Relaxed structures: K2InBiBr6

In K2InBiBr6, one Bi atom in 4 was replaced by Ti, As or Sb. All runs used one cell of 40 atoms, in which the atoms and the lattice relaxed.

K2InBiBr6 (R3), relaxed in r2SCAN+rVV10:
{"group": "R3", "cell": {"a": 8.028, "c": 20.278}, "sites": [["Bi", "3a", 0, 0, 0.6987], ["Br", "9b", 0.0091, 0.3933, 0.4413], ["Br", "9b", 0.0639, 0.691, 0.2782], ["In", "3a", 0, 0, 0.2067], ["K", "3a", 0, 0, 0.0001], ["K", "3a", 0, 0, 0.4883]]}

K2InBiBr6 (R3), relaxed in HSE06:
{"group": "R3", "cell": {"a": 8.096, "c": 21.162}, "sites": [["Bi", "3a", 0, 0, 0.6979], ["Br", "9b", 0.0132, 0.3949, 0.4379], ["Br", "9b", 0.0685, 0.6944, 0.2804], ["In", "3a", 0, 0, 0.2062], ["K", "3a", 0, 0, 0.0013], ["K", "3a", 0, 0, 0.492]]}

Ti substituting for Bi in K2InBiBr6 (R3), 1 in 4, spin-polarized, relaxed in r2SCAN:
{"group": "R3", "cell": {"a": 16.034, "c": 20.497}, "sites": [["Bi", "9b", 0.1656, 0.8304, 0.0297], ["Br", "9b", 0.0097, 0.6474, 0.6083], ["Br", "9b", 0.0195, 0.1982, 0.9458], ["Br", "9b", 0.0256, 0.8513, 0.105], ["Br", "9b", 0.0306, 0.1457, 0.6275], ["Br", "9b", 0.0347, 0.3594, 0.1077], ["Br", "9b", 0.1421, 0.6669, 0.1038], ["Br", "9b", 0.1487, 0.1154, 0.7733], ["Br", "9b", 0.1749, 0.4772, 0.9412], ["In", "3a", 0, 0, 0.2053], ["In", "9b", 0.0023, 0.5007, 0.207], ["K", "3a", 0, 0, 0.0024], ["K", "3a", 0, 0, 0.4998], ["K", "9b", 0.0118, 0.5061, 0.4848], ["K", "9b", 0.1672, 0.3423, 0.3322], ["Ti", "3a", 0, 0, 0.7031]]}

Ti substituting for Bi in K2InBiBr6 (R3), 1 in 4, spin-polarized, relaxed in PBEsol:
{"group": "R3", "cell": {"a": 15.857, "c": 20.257}, "sites": [["Bi", "9b", 0.1659, 0.8311, 0.0308], ["Br", "9b", 0.0018, 0.8068, 0.4384], ["Br", "9b", 0.0122, 0.6481, 0.6088], ["Br", "9b", 0.0178, 0.1993, 0.9459], ["Br", "9b", 0.027, 0.8555, 0.1067], ["Br", "9b", 0.0301, 0.1443, 0.6251], ["Br", "9b", 0.0346, 0.3626, 0.1089], ["Br", "9b", 0.1479, 0.1155, 0.7728], ["Br", "9b", 0.177, 0.4788, 0.942], ["In", "3a", 0, 0, 0.2049], ["In", "9b", 0.0025, 0.5007, 0.2063], ["K", "3a", 0, 0, 0.0004], ["K", "3a", 0, 0, 0.4963], ["K", "9b", 0.0101, 0.5051, 0.4853], ["K", "9b", 0.1682, 0.3433, 0.3308], ["Ti", "3a", 0, 0, 0.7024]]}

Ti substituting for Bi in K2InBiBr6 (R3), 1 in 4, spin-polarized, relaxed in r2SCAN+rVV10:
{"group": "R3", "cell": {"a": 15.961, "c": 19.883}, "sites": [["Bi", "9b", 0.1651, 0.8286, 0.0288], ["Br", "9b", 0.003, 0.8125, 0.437], ["Br", "9b", 0.0051, 0.6457, 0.6044], ["Br", "9b", 0.0213, 0.1973, 0.9445], ["Br", "9b", 0.0241, 0.8491, 0.1057], ["Br", "9b", 0.0352, 0.1478, 0.6319], ["Br", "9b", 0.0371, 0.3612, 0.1097], ["Br", "9b", 0.1503, 0.113, 0.7802], ["Br", "9b", 0.1709, 0.4751, 0.9373], ["In", "3a", 0, 0, 0.2058], ["In", "9b", 0.0025, 0.5004, 0.2083], ["K", "3a", 0, 0, 0.0021], ["K", "3a", 0, 0, 0.5011], ["K", "9b", 0.0142, 0.506, 0.4787], ["K", "9b", 0.1669, 0.3443, 0.3306], ["Ti", "3a", 0, 0, 0.7086]]}

As substituting for Bi in K2InBiBr6 (R3), 1 in 4, relaxed in r2SCAN:
{"group": "R3", "cell": {"a": 16.019, "c": 20.626}, "sites": [["As", "3a", 0, 0, 0.7057], ["Bi", "9b", 0.1651, 0.8294, 0.0297], ["Br", "9b", 0.0013, 0.8096, 0.4362], ["Br", "9b", 0.0093, 0.6478, 0.6081], ["Br", "9b", 0.019, 0.199, 0.9469], ["Br", "9b", 0.0247, 0.8499, 0.1044], ["Br", "9b", 0.0356, 0.1536, 0.6237], ["Br", "9b", 0.0363, 0.3601, 0.1076], ["Br", "9b", 0.1491, 0.1124, 0.775], ["Br", "9b", 0.1762, 0.478, 0.9413], ["In", "3a", 0, 0, 0.2048], ["In", "9b", 0.0056, 0.502, 0.208], ["K", "3a", 0, 0, 0.003], ["K", "3a", 0, 0, 0.5002], ["K", "9b", 0.0115, 0.5047, 0.4862], ["K", "9b", 0.1657, 0.3425, 0.3314]]}

As substituting for Bi in K2InBiBr6 (R3), 1 in 4, relaxed in PBEsol:
{"group": "R3", "cell": {"a": 15.841, "c": 20.342}, "sites": [["As", "3a", 0, 0, 0.7038], ["Bi", "9b", 0.1654, 0.8302, 0.0305], ["Br", "9b", 0.003, 0.8076, 0.4375], ["Br", "9b", 0.0122, 0.6485, 0.6083], ["Br", "9b", 0.0173, 0.1998, 0.9465], ["Br", "9b", 0.0261, 0.8543, 0.1059], ["Br", "9b", 0.0358, 0.363, 0.1088], ["Br", "9b", 0.0378, 0.1511, 0.6248], ["Br", "9b", 0.154, 0.1141, 0.7765], ["Br", "9b", 0.1776, 0.4789, 0.9416], ["In", "3a", 0, 0, 0.2041], ["In", "9b", 0.0021, 0.5004, 0.2058], ["K", "3a", 0, 0, 0.0004], ["K", "3a", 0, 0, 0.4978], ["K", "9b", 0.0117, 0.5058, 0.4854], ["K", "9b", 0.1672, 0.3438, 0.3297]]}

As substituting for Bi in K2InBiBr6 (R3), 1 in 4, relaxed in r2SCAN+rVV10:
{"group": "R3", "cell": {"a": 15.926, "c": 20.027}, "sites": [["As", "3a", 0, 0, 0.7095], ["Bi", "9b", 0.1646, 0.8275, 0.0287], ["Br", "9b", 0.0049, 0.6458, 0.6038], ["Br", "9b", 0.005, 0.8138, 0.4359], ["Br", "9b", 0.0195, 0.1979, 0.9465], ["Br", "9b", 0.0224, 0.8466, 0.1049], ["Br", "9b", 0.0395, 0.3626, 0.1102], ["Br", "9b", 0.0413, 0.1537, 0.6296], ["Br", "9b", 0.1538, 0.1115, 0.7822], ["Br", "9b", 0.1721, 0.4762, 0.9376], ["In", "3a", 0, 0, 0.2046], ["In", "9b", 0.0038, 0.5015, 0.208], ["K", "3a", 0, 0, 0.0031], ["K", "3a", 0, 0, 0.501], ["K", "9b", 0.0162, 0.5054, 0.4801], ["K", "9b", 0.1661, 0.3454, 0.3297]]}

As substituting for Bi in K2InBiBr6 (R3), 1 in 4, relaxed in HSE06:
{"group": "R3", "cell": {"a": 16.112, "c": 21.068}, "sites": [["As", "3a", 0, 0, 0.7033], ["Bi", "9b", 0.165, 0.8298, 0.0303], ["Br", "9b", 0.0105, 0.6472, 0.6113], ["Br", "9b", 0.0213, 0.2009, 0.9476], ["Br", "9b", 0.0264, 0.8513, 0.1032], ["Br", "9b", 0.0286, 0.1524, 0.6197], ["Br", "9b", 0.0347, 0.3582, 0.1054], ["Br", "9b", 0.1417, 0.6681, 0.1027], ["Br", "9b", 0.1432, 0.114, 0.769], ["Br", "9b", 0.1786, 0.4785, 0.9445], ["In", "3a", 0, 0, 0.2058], ["In", "9b", 0.0083, 0.5019, 0.2096], ["K", "3a", 0, 0, 0.0027], ["K", "3a", 0, 0, 0.4997], ["K", "9b", 0.0061, 0.5018, 0.4901], ["K", "9b", 0.1649, 0.3395, 0.3326]]}

Sb substituting for Bi in K2InBiBr6 (R3), 1 in 4, relaxed in r2SCAN:
{"group": "R3", "cell": {"a": 16.109, "c": 20.756}, "sites": [["Bi", "9b", 0.1664, 0.8326, 0.0309], ["Br", "9b", 0.013, 0.6476, 0.6115], ["Br", "9b", 0.0193, 0.1993, 0.9459], ["Br", "9b", 0.0207, 0.148, 0.6172], ["Br", "9b", 0.0295, 0.8568, 0.1057], ["Br", "9b", 0.0317, 0.3587, 0.1063], ["Br", "9b", 0.1418, 0.6707, 0.1053], ["Br", "9b", 0.1604, 0.1318, 0.7742], ["Br", "9b", 0.1791, 0.4798, 0.9447], ["In", "3a", 0, 0, 0.2057], ["In", "9b", 0.1668, 0.8325, 0.5388], ["K", "3a", 0, 0, 0.0012], ["K", "3a", 0, 0, 0.4933], ["K", "9b", 0.0026, 0.5014, 0.4895], ["K", "9b", 0.1668, 0.336, 0.3334], ["Sb", "3a", 0, 0, 0.6997]]}

Sb substituting for Bi in K2InBiBr6 (R3), 1 in 4, relaxed in PBEsol:
{"group": "R3", "cell": {"a": 15.928, "c": 20.518}, "sites": [["Bi", "9b", 0.1664, 0.8326, 0.0316], ["Br", "9b", 0.0158, 0.649, 0.6117], ["Br", "9b", 0.0178, 0.2009, 0.9459], ["Br", "9b", 0.0233, 0.1495, 0.6166], ["Br", "9b", 0.0302, 0.8602, 0.1069], ["Br", "9b", 0.0323, 0.3619, 0.1074], ["Br", "9b", 0.1383, 0.6682, 0.1064], ["Br", "9b", 0.1621, 0.1307, 0.7747], ["Br", "9b", 0.1819, 0.4813, 0.9448], ["In", "3a", 0, 0, 0.2045], ["In", "9b", 0.1668, 0.8331, 0.5378], ["K", "3a", 0, 0, 0.4925], ["K", "3a", 0, 0, 0.999], ["K", "9b", 0.0026, 0.5015, 0.4893], ["K", "9b", 0.1669, 0.3361, 0.3315], ["Sb", "3a", 0, 0, 0.7]]}

Sb substituting for Bi in K2InBiBr6 (R3), 1 in 4, relaxed in r2SCAN+rVV10:
{"group": "R3", "cell": {"a": 16.054, "c": 20.166}, "sites": [["Bi", "9b", 0.1662, 0.8321, 0.0311], ["Br", "9b", 0.0102, 0.6466, 0.6096], ["Br", "9b", 0.0202, 0.1479, 0.6174], ["Br", "9b", 0.0205, 0.1982, 0.9446], ["Br", "9b", 0.0289, 0.8567, 0.1075], ["Br", "9b", 0.0323, 0.3596, 0.1084], ["Br", "9b", 0.1416, 0.6694, 0.1068], ["Br", "9b", 0.1618, 0.1322, 0.7769], ["Br", "9b", 0.1766, 0.4786, 0.9427], ["In", "3a", 0, 0, 0.2065], ["In", "9b", 0.1668, 0.8329, 0.5401], ["K", "3a", 0, 0, 0.0006], ["K", "3a", 0, 0, 0.4914], ["K", "9b", 0.003, 0.5012, 0.4857], ["K", "9b", 0.1666, 0.3363, 0.3324], ["Sb", "3a", 0, 0, 0.7015]]}

Sb substituting for Bi in K2InBiBr6 (R3), 1 in 4, relaxed in HSE06:
{"group": "R3", "cell": {"a": 16.173, "c": 21.096}, "sites": [["Bi", "9b", 0.1666, 0.8329, 0.0309], ["Br", "9b", 0.0131, 0.6463, 0.6128], ["Br", "9b", 0.0192, 0.1459, 0.6176], ["Br", "9b", 0.0203, 0.2005, 0.9469], ["Br", "9b", 0.03, 0.8563, 0.1043], ["Br", "9b", 0.0316, 0.3577, 0.1048], ["Br", "9b", 0.1426, 0.6724, 0.1041], ["Br", "9b", 0.1593, 0.1323, 0.772], ["Br", "9b", 0.1792, 0.479, 0.9462], ["In", "3a", 0, 0, 0.2063], ["In", "9b", 0.1667, 0.8318, 0.5389], ["K", "3a", 0, 0, 0.0014], ["K", "3a", 0, 0, 0.4934], ["K", "9b", 0.0022, 0.5013, 0.4907], ["K", "9b", 0.1671, 0.3357, 0.334], ["Sb", "3a", 0, 0, 0.6987]]}
